Relaxed structures: MnNiGe

A uniaxial stress strained MnNiGe along [010]. Positive strain is tensile. Indices refer to the conventional cell of the ordered crystal (Pnma). The atoms and the rest of the lattice relaxed, so that the only stress is the imposed one.

MnNiGe (Pnma), +1.2% uniaxial strain along [010], spin-polarized, relaxed in PBE (Quantum ESPRESSO) (doubtful):
{"group": "Pnma", "cell": {"a": 5.978, "b": 3.708, "c": 7.087}, "sites": [["Ge", "4c", 0.2484, 0.25, 0.8735], ["Mn", "4c", 0.0338, 0.75, 0.6797], ["Ni", "4c", 0.143, 0.75, 0.058]]}

MnNiGe (Pnma), +2.4% uniaxial strain along [010], spin-polarized, relaxed in PBE (Quantum ESPRESSO) (doubtful):
{"group": "Pnma", "cell": {"a": 5.93, "b": 3.752, "c": 7.072}, "sites": [["Ge", "4c", 0.2493, 0.25, 0.8747], ["Mn", "4c", 0.0332, 0.75, 0.6819], ["Ni", "4c", 0.1446, 0.75, 0.0573]]}

MnNiGe (Pnma), +3.6% uniaxial strain along [010], spin-polarized, relaxed in PBE (Quantum ESPRESSO) (doubtful):
{"group": "Pnma", "cell": {"a": 5.886, "b": 3.796, "c": 7.06}, "sites": [["Ge", "4c", 0.2497, 0.75, 0.376], ["Mn", "4c", 0.0327, 0.75, 0.6841], ["Ni", "4c", 0.1463, 0.75, 0.0568]]}

MnNiGe (Pnma), +3.6% uniaxial strain along [010], other dimensions held, spin-polarized, relaxed in PBE (Quantum ESPRESSO) (doubtful):
{"group": "Pnma", "cell": {"a": 6.024, "b": 3.796, "c": 7.102}, "sites": [["Ge", "4c", 0.247, 0.25, 0.8748], ["Mn", "4c", 0.0316, 0.75, 0.681], ["Ni", "4c", 0.144, 0.75, 0.0571]]}
